Computed properties of HfZr2C (C2/c)

This crystal was modelled from Ti3C (Immm) by replacing Ti by Zr, then replacing 33.3% of the Zr by Hf in an ordered pattern.

How was it computed?
The DFT code relaxed the cell in r2SCAN, with the DFT code's soft PAW datasets, plane waves to 500 eV, Gaussian smearing of 0.1 eV. A copy was also relaxed with the hybrid HSE06 and PBEsol.

Computing times, on virtual CPUs of a shared AMD EPYC server
Method | k-points | One run
r2SCAN | 8×7×8 | 2.8 min on 1 CPU
PBEsol | 8×7×8 | 71 s on 1 CPU
HSE06 | 7×6×7 | 69 s on 8 CPUs
One run is the wall time to compute the 8-atom cell from scratch, at fixed geometry with those k-points, plus any analysis of its bands, orbitals and charges, which differs between methods.

The formation energy's elemental references include diamond-cubic C. HSE06 tends to make a metal's bands too wide and its moments too large, so a GGA is often nearer to measurement. The density of states is a broadened average over interpolated bands, and can be 20% or more from the value at the Fermi level itself.

Where are the atoms?
The crystal is monoclinic (C2/c). Its primitive cell in POSCAR format:
HfZr2C
1.0
3.32 4.5864 0
3.3214 -4.5873 0
-1.66 -2.2932 -4.9686
C Zr Hf
2 4 2
Direct
0.25 0.75 0
0.75 0.25 0
0.0028 0 0.0055
0.4972 0.5 0.9945
0.6582 0 0.3164
0.8418 0.5 0.6836
0.1544 0.5 0.3088
0.3456 0 0.6912

What does the calculation predict?
Property | Method and value
Formation energy (eV/atom) | r2SCAN gives −0.494, HSE06 gives −0.487, PBEsol gives −0.437
Volume per atom (Å³) | r2SCAN gives 18.92, HSE06 gives 18.90, PBEsol gives 18.30
Density of states within 0.4 eV of E_F (states/eV per atom) | r2SCAN gives 0.78, HSE06 gives 0.63, PBEsol gives 0.84

It has no band gap in r2SCAN, and the states at the Fermi level are mainly Zr d and Hf d. It has none in HSE06 either.

What is known of its stability?
At 0 K, r2SCAN finds no imaginary vibration at the zone centre, though PBEsol finds almost no stiffness against one strain. Its r2SCAN energy of mixing from Zr3C and Hf3C in the Immm structure is +10 meV/atom.